Relaxed structures: AgCu2

Films of AgCu2 with (11-20) faces were cut to different thicknesses. Each has the bulk's composition, and bare surfaces. Indices refer to the conventional cell of the ordered crystal (P-3m1). On the cubic axes of the simpler crystal in which Cu and Ag aren't told apart, (11-20) is of the type {110}. The in-plane lattice was held at the bulk's, and all atoms relaxed.

AgCu2 (P-3m1), relaxed in SG4 (VASP):
{"group": "P-3m1", "cell": {"a": 2.691, "c": 6.381}, "sites": [["Ag", "1a", 0, 0, 0], ["Cu", "2d", "1/3", "2/3", 0.3474]]}

AgCu2 (P-3m1), relaxed in LDA (SIESTA):
{"group": "P-3m1", "cell": {"a": 2.66, "c": 6.296}, "sites": [["Ag", "1a", 0, 0, 0], ["Cu", "2d", "1/3", "2/3", 0.3483]]}

The (11-20) surface of AgCu2 (P-3m1), 4.0 Å film, relaxed in PBEsol (Quantum ESPRESSO):
9
Lattice="6.3558 0 0 0 4.6528 0 0 0 15.6948" pbc="T T F"
Ag 0 2.326 6.409
Cu 4.143 0.766 6.669
Cu 2.213 3.887 6.669
Ag 0 0 7.847
Cu 2.152 1.597 7.847
Cu 4.204 3.056 7.847
Cu 4.143 0.766 9.026
Cu 2.213 3.887 9.026
Ag 0 2.326 9.285

The (11-20) surface of AgCu2 (P-3m1), 4.0 Å film, relaxed in SG4 (VASP):
9
Lattice="6.3814 0 0 0 4.6605 0 0 0 15.6948" pbc="T T F"
Ag 0 2.33 6.411
Cu 4.163 0.765 6.666
Cu 2.218 3.896 6.666
Ag 0 0 7.847
Cu 2.16 1.598 7.847
Cu 4.221 3.063 7.847
Cu 4.163 0.765 9.029
Cu 2.218 3.896 9.029
Ag 0 2.33 9.284

The (11-20) surface of AgCu2 (P-3m1), 4.0 Å film, relaxed in LDA (SIESTA):
9
Lattice="6.2975 0 0 0 4.6066 0 0 0 15.6948" pbc="T T F"
Ag 0 2.303 6.404
Cu 4.101 0.767 6.679
Cu 2.197 3.84 6.679
Ag 0 0 7.847
Cu 2.127 1.583 7.847
Cu 4.17 3.023 7.847
Cu 4.101 0.767 9.015
Cu 2.197 3.84 9.015
Ag 0 2.303 9.291

The (11-20) surface of AgCu2 (P-3m1), 5.4 Å film, relaxed in PBEsol (Quantum ESPRESSO):
12
Lattice="6.3558 0 0 0 4.6528 0 0 0 17.0421" pbc="T T F"
Ag 0 2.326 6.388
Cu 4.141 0.765 6.762
Cu 2.215 3.887 6.762
Ag 0 0 7.766
Cu 2.16 1.594 7.814
Cu 4.196 3.058 7.814
Cu 4.196 0.732 9.228
Cu 2.16 3.921 9.228
Ag 0 2.326 9.276
Cu 2.215 1.561 10.281
Cu 4.141 3.092 10.281
Ag 0 0 10.655

The (11-20) surface of AgCu2 (P-3m1), 5.4 Å film, relaxed in SG4 (VASP):
12
Lattice="6.3814 0 0 0 4.6605 0 0 0 17.0421" pbc="T T F"
Ag 0 2.33 6.393
Cu 4.161 0.767 6.758
Cu 2.22 3.894 6.758
Ag 0 0 7.773
Cu 2.169 1.593 7.819
Cu 4.212 3.067 7.819
Cu 4.212 0.737 9.223
Cu 2.169 3.924 9.223
Ag 0 2.33 9.269
Cu 2.22 1.564 10.285
Cu 4.161 3.097 10.285
Ag 0 0 10.649

The (11-20) surface of AgCu2 (P-3m1), 5.4 Å film, relaxed in LDA (SIESTA):
12
Lattice="6.2975 0 0 0 4.6066 0 0 0 17.0421" pbc="T T F"
Ag 0 2.303 6.398
Cu 4.098 0.768 6.766
Cu 2.199 3.839 6.766
Ag 0 0 7.773
Cu 2.143 1.577 7.844
Cu 4.154 3.03 7.844
Cu 4.154 0.726 9.198
Cu 2.143 3.88 9.198
Ag 0 2.303 9.269
Cu 2.199 1.535 10.276
Cu 4.098 3.071 10.276
Ag 0 0 10.644

The (11-20) surface of AgCu2 (P-3m1), 6.7 Å film, relaxed in PBEsol (Quantum ESPRESSO):
15
Lattice="6.3558 0 0 0 4.6528 0 0 0 18.3895" pbc="T T F"
Ag 0 2.326 6.351
Cu 4.128 0.785 6.763
Cu 2.228 3.868 6.763
Ag 0 0 7.74
Cu 2.162 1.584 7.874
Cu 4.194 3.069 7.874
Cu 4.152 0.761 9.195
Ag 0 2.326 9.195
Cu 2.204 3.892 9.195
Cu 2.162 1.584 10.515
Cu 4.194 3.069 10.515
Ag 0 0 10.649
Cu 4.128 0.785 11.626
Cu 2.228 3.868 11.626
Ag 0 2.326 12.038

The (11-20) surface of AgCu2 (P-3m1), 6.7 Å film, relaxed in SG4 (VASP):
15
Lattice="6.3814 0 0 0 4.6605 0 0 0 18.3895" pbc="T T F"
Ag 0 2.33 6.356
Cu 4.148 0.786 6.756
Cu 2.234 3.875 6.756
Ag 0 0 7.745
Cu 2.17 1.584 7.877
Cu 4.212 3.076 7.877
Cu 4.174 0.759 9.195
Ag 0 2.33 9.195
Cu 2.208 3.901 9.195
Cu 2.17 1.584 10.512
Cu 4.212 3.076 10.512
Ag 0 0 10.644
Cu 4.148 0.786 11.633
Cu 2.234 3.875 11.633
Ag 0 2.33 12.034

The (11-20) surface of AgCu2 (P-3m1), 6.7 Å film, relaxed in LDA (SIESTA):
15
Lattice="6.2975 0 0 0 4.6066 0 0 0 18.3895" pbc="T T F"
Ag 0 2.303 6.371
Cu 4.086 0.786 6.787
Cu 2.212 3.821 6.787
Ag 0 0 7.757
Cu 2.142 1.568 7.906
Cu 4.155 3.039 7.906
Cu 4.114 0.747 9.195
Ag 0 2.303 9.195
Cu 2.184 3.86 9.195
Cu 2.142 1.568 10.483
Cu 4.155 3.039 10.483
Ag 0 0 10.632
Cu 4.086 0.786 11.603
Cu 2.212 3.821 11.603
Ag 0 2.303 12.018
